Crystal record: NbMoCSi (R3m)

This crystal was derived from ZrMoCSi (R3m; itself made from TaC by substitution) by replacing Zr by Nb.

Method
VASP relaxed the cell in r2SCAN, with PBE PAW potentials (C, Si, Nb_sv, Mo_sv), a 520 eV cutoff, Gaussian smearing of 0.1 eV. A copy was also relaxed with LDA (VASP) and the machine-learned potential PET-OMat-S.

Computing times, on virtual CPUs of a shared server
Method | k-points | One run
r2SCAN (VASP) | 13×13×13 | 4.7 min on 1 CPU
LDA (VASP) | 13×13×13 | 2.7 min on 1 CPU
PET-OMat-S | n/a | under 1 s on 1 CPU
One run is the wall time to compute the 4-atom cell from scratch, at fixed geometry with those k-points, plus any analysis of its bands, orbitals and charges, which differs between methods.

A machine-learned potential finds that this structure, once disturbed, distorts and gains at least 16 meV per atom. The density of states is a broadened average over interpolated bands, and can be 20% or more from the value at the Fermi level itself. The formation energy's elemental references include diamond-cubic C. The Fermi velocity is from interpolated bands, which at times puts it 10 to 20% too low.

Structure
data_NbMoCSi
_symmetry_space_group_name_H-M 'R3m'
_symmetry_Int_Tables_number 160
_cell_length_a 3.128
_cell_length_b 3.128
_cell_length_c 19.299
_cell_angle_alpha 90
_cell_angle_beta 90
_cell_angle_gamma 120
loop_
_atom_site_label
_atom_site_fract_x
_atom_site_fract_y
_atom_site_fract_z
C1 0 0 0.2469
Si1 0 0 0.7535
Nb1 0 0 0.9763
Mo1 0 0 0.5233

Properties
Method | Formation energy (eV/atom) | Volume per atom (Å³) | Density of states at E_F (states/eV per atom) | Mean Fermi velocity (10⁵ m/s)
r2SCAN | −0.242 | 13.63 | 0.82 | 3.7
LDA | −0.299 | 13.19 | 0.85 | 3.6
PET-OMat-S | −0.240 | 13.73 | n/a | n/a

It has no band gap in r2SCAN, and the states at the Fermi level are mainly Mo d and Nb d.

Stability
At 0 K, PET-OMat-S finds almost no stiffness against one strain.